Crystal record: CsRbO2 (C2)

This crystal was derived from CsKO2 (C2/c) by replacing K by Rb, then rearranging the Rb and Cs atoms into a pattern of space group C2.

The geometry is from HSE06 (VASP, 520 eV cutoff) under symmetry constraints. Values from r2SCAN (VASP) and the machine-learned potential SevenNet-l3i5 follow a separate relaxation.

Computing times, on virtual CPUs of a shared Intel Xeon server
Method | k-points | One run
HSE06 (VASP) | 2×2×2 | 5.7 min on 12 CPUs
r2SCAN (VASP) | 4×4×4 | 3.4 min on 6 CPUs
TPSS (VASP) | 4×4×4 | 14 min on 4 CPUs
TASK (VASP) | 4×4×4 | 4 min on 4 CPUs
DD-r2SCANH (VASP) | 2×2×2 | 3.5 min on 12 CPUs
SevenNet-l3i5 | n/a | under 1 s on 1 CPU
One run is the wall time to compute the 16-atom cell from scratch, at fixed geometry with those k-points, plus any analysis of its bands, orbitals and charges, which differs between methods. One run of DD-r2SCANH (VASP) leaves out the run for its permittivity. Semilocal runs correct the energies, forces and stresses of HSE06 (VASP) for a coarse k-mesh, and a single run's time leaves them out.

The HSE06 k-mesh is coarse, which can put its gap about 0.05 eV off.

Monoclinic, C2 (No. 5), with a = 15.641 Å, b = 7.568 Å, c = 7.356 Å, β = 115.4°
O 4c (0.3460, 0.713, 0.107), 4c (0.3419, 0.193, 0.606), 4c (0.0956, 0.535, 0.341), 4c (0.0908, 0.055, 0.836)
Rb 2b (0, 0.287, 1/2), 2a (0, 0.287, 0), 4c (0.2503, 0.464, 0.244)
Cs 2a (0, 0.781, 0), 4c (0.2483, 0.969, 0.251), 2b (0, 0.787, 1/2)

Cs has 6 O at 2.93 to 3.06 Å; Rb has 6 O at 2.77 to 3.17 Å.

At 0 K, SevenNet-l3i5 finds no imaginary vibration at the zone centre.

Property | Method and value
Band gap (eV) | HSE06 gives 3.31, r2SCAN gives 2.40
Formation energy (eV/atom) | HSE06 gives −0.990, r2SCAN gives −1.157, SevenNet-l3i5 gives −0.998
Volume per atom (Å³) | HSE06 gives 24.57, r2SCAN gives 24.31, SevenNet-l3i5 gives 24.91
Bulk modulus (GPa) | SevenNet-l3i5 gives 24
Harmonic-mean electron mass (m_e) | r2SCAN gives 1.087
Harmonic-mean hole mass (m_e) | r2SCAN gives 4.94

In HSE06 the valence edge is mainly O p. The hybrid DD-r2SCANH in the program VASP disagrees on the band gap, giving 4.82 eV. Local-orbital LDA in the program SIESTA disagrees on the volume per atom, giving 21.80 Å³.